Tetragonal Hf2VC3 from first principles

This crystal was derived from Hf2TaC3 (I4/mmm; itself made from HfC by substitution) by replacing Ta by V.

Structure relaxed by PBEsol in the program Quantum ESPRESSO. Relaxed separately: the machine-learned potential PET-OMat-S.

Computing times, on virtual CPUs of a shared server
Method | k-points | One run
PBEsol (Quantum ESPRESSO) | 11×11×11 | 64 s on 6 CPUs
r2SCAN (VASP) | 11×11×11 | not given
PET-OMat-S | n/a | under 1 s on 1 CPU
One run is the wall time to compute the 6-atom cell from scratch, at fixed geometry with those k-points, plus any analysis of its bands, orbitals and charges, which differs between methods.

The density of states is a broadened average over interpolated bands, and can be 20% or more from the value at the Fermi level itself. The formation energy's elemental references include diamond-cubic C.

The crystal is tetragonal (I4/mmm). Its primitive cell in POSCAR format:
Hf2VC3
1.0
0 -3.1757 0
-3.1757 0 0
1.5879 -1.5879 -6.6526
C Hf V
3 2 1
Direct
0.6594 0.3406 0.6811
0 0 0
0.3406 0.6594 0.3189
0.8364 0.1636 0.3271
0.1636 0.8364 0.6729
0.5 0.5 0

Method | Formation energy (eV/atom) | Volume per atom (Å³) | Bulk modulus (GPa) | Density of states at E_F (states/eV per atom)
PBEsol | −0.712 | 11.18 | n/a | 0.37
PET-OMat-S | −0.710 | 11.47 | 241 | n/a

It has no band gap in PBEsol, and the states at the Fermi level are mainly V d and C p.

At 0 K, PET-OMat-S finds it unstable, with imaginary vibration in a supercell of 24 atoms (down to 80i cm⁻¹).